Relaxed structures: SnPt4Se10

The amount of S in SnPt4Se10 was varied, by putting it in place of one Se atom (site 5 of 5) in cells of 60 and 15 atoms. In each cell the atoms and the lattice relaxed.

S substituting for Se (site 5 of 5) in SnPt4Se10 (P-3m1), 2.5% S, relaxed in r2SCAN+D3(BJ):
{"group": "P3m1", "cell": {"a": 7.482, "c": 27.222}, "sites": [["Pt", "1c", "2/3", "1/3", 0.2156], ["Pt", "1c", "2/3", "1/3", 0.4061], ["Pt", "1c", "2/3", "1/3", 0.5941], ["Pt", "1c", "2/3", "1/3", 0.7843], ["Pt", "3d", 0.1648, 0.3295, 0.5937], ["Pt", "3d", 0.1666, 0.3333, 0.4058], ["Pt", "3d", 0.1667, 0.3334, 0.2156], ["Pt", "3d", 0.1667, 0.3334, 0.7845], ["S", "1a", 0, 0, 0.5516], ["Se", "1a", 0, 0, 0.1679], ["Se", "1a", 0, 0, 0.3585], ["Se", "1a", 0, 0, 0.7374], ["Se", "1a", 0, 0, 0.941], ["Se", "1b", "1/3", "2/3", 0.0589], ["Se", "1b", "1/3", "2/3", 0.2627], ["Se", "1b", "1/3", "2/3", 0.453], ["Se", "1b", "1/3", "2/3", 0.639], ["Se", "1b", "1/3", "2/3", 0.8322], ["Se", "3d", 0.0003, 0.5002, 0.7373], ["Se", "3d", 0.3326, 0.1663, 0.4533], ["Se", "3d", 0.3333, 0.1667, 0.0589], ["Se", "3d", 0.3333, 0.1667, 0.2627], ["Se", "3d", 0.3336, 0.1668, 0.8321], ["Se", "3d", 0.3339, 0.167, 0.6416], ["Se", "3d", 0.5, 0, 0.1679], ["Se", "3d", 0.5, 0, 0.941], ["Se", "3d", 0.5003, 0.0006, 0.3585], ["Se", "3d", 0.5006, 0.0013, 0.5465], ["Sn", "1c", "2/3", "1/3", 0], ["Sn", "3d", "1/6", 0.3333, 0]]}

S substituting for Se (site 5 of 5) in SnPt4Se10 (P-3m1), 2.5% S, relaxed in rVV10:
{"group": "P3m1", "cell": {"a": 7.68, "c": 26.697}, "sites": [["Pt", "1c", "2/3", "1/3", 0.2131], ["Pt", "1c", "2/3", "1/3", 0.405], ["Pt", "1c", "2/3", "1/3", 0.5953], ["Pt", "1c", "2/3", "1/3", 0.7868], ["Pt", "3d", 0.1646, 0.3292, 0.5948], ["Pt", "3d", 0.1666, 0.3333, 0.4048], ["Pt", "3d", 0.1667, 0.3333, 0.7869], ["Pt", "3d", 0.1667, 0.3334, 0.2131], ["S", "1a", 0, 0, 0.5514], ["Se", "1a", 0, 0, 0.1638], ["Se", "1a", 0, 0, 0.3559], ["Se", "1a", 0, 0, 0.7381], ["Se", "1a", 0, 0, 0.9382], ["Se", "1b", "1/3", "2/3", 0.0616], ["Se", "1b", "1/3", "2/3", 0.2618], ["Se", "1b", "1/3", "2/3", 0.4537], ["Se", "1b", "1/3", "2/3", 0.6415], ["Se", "1b", "1/3", "2/3", 0.8362], ["Se", "3d", 0.0002, 0.5001, 0.7381], ["Se", "3d", 0.3329, 0.1665, 0.454], ["Se", "3d", 0.3333, 0.1667, 0.0616], ["Se", "3d", 0.3333, 0.1667, 0.2618], ["Se", "3d", 0.3335, 0.1667, 0.8362], ["Se", "3d", 0.334, 0.167, 0.6445], ["Se", "3d", 0.5, 0, 0.1638], ["Se", "3d", 0.5, 0.0001, 0.9382], ["Se", "3d", 0.5002, 0.0005, 0.3559], ["Se", "3d", 0.5008, 0.0015, 0.5459], ["Sn", "1c", "2/3", "1/3", 0.9999], ["Sn", "3d", 0.1667, 0.3333, 0.9999]]}

S substituting for Se (site 5 of 5) in SnPt4Se10 (P-3m1), 2.5% S, relaxed in HSE06+D3(BJ):
{"group": "P3m1", "cell": {"a": 7.438, "c": 25.312}, "sites": [["Pt", "1c", "2/3", "1/3", 0.2176], ["Pt", "1c", "2/3", "1/3", 0.4066], ["Pt", "1c", "2/3", "1/3", 0.5938], ["Pt", "1c", "2/3", "1/3", 0.7822], ["Pt", "3d", 0.1647, 0.3293, 0.5932], ["Pt", "3d", 0.1666, 0.3332, 0.4062], ["Pt", "3d", 0.1667, 0.3334, 0.7824], ["Pt", "3d", 0.1667, 0.3334, 0.2176], ["S", "1a", 0, 0, 0.5487], ["Se", "1a", 0, 0, 0.1673], ["Se", "1a", 0, 0, 0.3565], ["Se", "1a", 0, 0, 0.7328], ["Se", "1a", 0, 0, 0.9373], ["Se", "1b", "1/3", "2/3", 0.0627], ["Se", "1b", "1/3", "2/3", 0.2672], ["Se", "1b", "1/3", "2/3", 0.4559], ["Se", "1b", "1/3", "2/3", 0.6409], ["Se", "1b", "1/3", "2/3", 0.8328], ["Se", "3d", 0.0004, 0.5002, 0.7327], ["Se", "3d", 0.3325, 0.1662, 0.4563], ["Se", "3d", 0.3333, 0.1666, 0.0626], ["Se", "3d", 0.3333, 0.1667, 0.2672], ["Se", "3d", 0.3336, 0.1668, 0.8327], ["Se", "3d", 0.3338, 0.1669, 0.6438], ["Se", "3d", 0.5, 0, 0.1672], ["Se", "3d", 0.5, 0, 0.9373], ["Se", "3d", 0.5003, 0.0006, 0.3565], ["Se", "3d", 0.5006, 0.0012, 0.5436], ["Sn", "1c", "2/3", "1/3", 0], ["Sn", "3d", 0.1667, 0.3334, 0]]}

S substituting for Se (site 5 of 5) in SnPt4Se10 (P-3m1), 10% S, relaxed in r2SCAN+D3(BJ):
15
Lattice="3.7275 0 0 -1.8638 3.2281 0 0 0 27.1109" pbc="T T T"
Se 0 2.152 1.595
Se 1.864 1.076 4.582
Pt 0 0 5.887
Se 0 2.152 7.176
Se 1.864 1.076 9.805
Pt 0 0 11.101
Se 0 2.152 12.393
S 1.864 1.076 14.834
Pt 0 0 15.992
Se 0 2.152 17.267
Se 1.864 1.076 19.927
Pt 0 0 21.217
Se 0 2.152 22.522
Se 1.864 1.076 25.49
Sn 0 0 27.099

S substituting for Se (site 5 of 5) in SnPt4Se10 (P-3m1), 10% S, relaxed in rVV10:
15
Lattice="3.8236 0 0 -1.9118 3.3113 0 0 0 26.651" pbc="T T T"
Se 0 2.208 1.638
Se 1.912 1.104 4.4
Pt 0 0 5.725
Se 0 2.208 7.034
Se 1.912 1.104 9.561
Pt 0 0 10.875
Se 0 2.208 12.19
S 1.912 1.104 14.586
Pt 0 0 15.762
Se 0 2.208 17.056
Se 1.912 1.104 19.604
Pt 0 0 20.914
Se 0 2.208 22.239
Se 1.912 1.104 24.985
Sn 0 0 26.639

S substituting for Se (site 5 of 5) in SnPt4Se10 (P-3m1), 10% S, relaxed in HSE06+D3(BJ):
15
Lattice="3.7048 0 0 -1.8524 3.2084 0 0 0 25.2487" pbc="T T T"
Se 0 2.139 1.576
Se 1.852 1.069 4.247
Pt 0 0 5.53
Se 0 2.139 6.794
Se 1.852 1.069 9.072
Pt 0 0 10.34
Se 0 2.139 11.608
S 1.852 1.069 13.765
Pt 0 0 14.9
Se 0 2.139 16.15
Se 1.852 1.069 18.44
Pt 0 0 19.703
Se 0 2.139 20.988
Se 1.852 1.069 23.641
Sn 0 0 25.236
